Computed properties of AlMoIrRh (Pmmm)

This crystal was derived from WMoIrRh (Pmmm) by replacing W by Al.

Method
We optimised the atoms and lattice with plane-wave r2SCAN in our DFT code, keeping the symmetry. We then ran RPA@r2SCAN (VASP) on the result. For comparison we relaxed it with the hybrid HSE06 (our DFT code) and PBEsol (our DFT code).

Computing times, on virtual CPUs of a shared AMD EPYC server
Method | k-points | One run
r2SCAN (our DFT code) | 9×9×9 | 32 s on 1 CPU
PBEsol (our DFT code) | 9×9×9 | 24 s on 1 CPU
OFR2 (VASP) | 9×9×9 | not given
r2SCAN (our DFT code, second run) | 9×9×9 | 18 s on 1 CPU
HSE06 (our DFT code) | 7×7×7 | 68 s on 2 CPUs
RPA@r2SCAN (VASP) | n/a | not given
One run is the wall time to compute the 4-atom cell from scratch, at fixed geometry with those k-points, plus any analysis of its bands, orbitals and charges, which differs between methods. The RPA's time for a cell covers about twenty starts of its program, on the primitive cell and several k-meshes, which count as one run.

A machine-learned potential finds that this structure, once disturbed, distorts and gains at least 52 meV per atom. The RPA's numerical error is about 5 meV per atom in a crystal with a clear gap and 15 in one without, or at times three times that, so it doesn't resolve smaller differences. HSE06 tends to make a metal's bands too wide and its moments too large, so a GGA is often nearer to measurement. The density of states is a broadened average over interpolated bands, and can be 20% or more from the value at the Fermi level itself.

Structure
Orthorhombic, Pmmm (No. 47), with a = 3.673 Å, b = 3.819 Å, c = 4.114 Å
Mo 1g (0, 1/2, 1/2)
Rh 1f (1/2, 1/2, 0)
Al 1a (0, 0, 0)
Ir 1d (1/2, 0, 1/2)

Properties
Property | Method and value
Formation energy (eV/atom) | r2SCAN gives −0.305, HSE06 gives −0.354, PBEsol gives −0.274, RPA@r2SCAN gives −0.284
Volume per atom (Å³) | r2SCAN gives 14.43, HSE06 gives 14.26, PBEsol gives 14.24
Bulk modulus (GPa) | r2SCAN gives 255, HSE06 gives 264, PBEsol gives 258
Density of states at E_F (states/eV per atom) | r2SCAN gives 0.98, HSE06 gives 0.68, PBEsol gives 1.02
Shear modulus (GPa) | r2SCAN gives 57, HSE06 gives 53, PBEsol gives 62
Debye temperature from elasticity (K) | r2SCAN gives 301, HSE06 gives 291, PBEsol gives 313
Highest phonon at Γ (cm⁻¹) | PBEsol gives 318

It has no band gap in r2SCAN. It has none in HSE06 either.

Stability
At 0 K, PBEsol finds it unstable, with imaginary vibration at the zone centre (down to 35i cm⁻¹).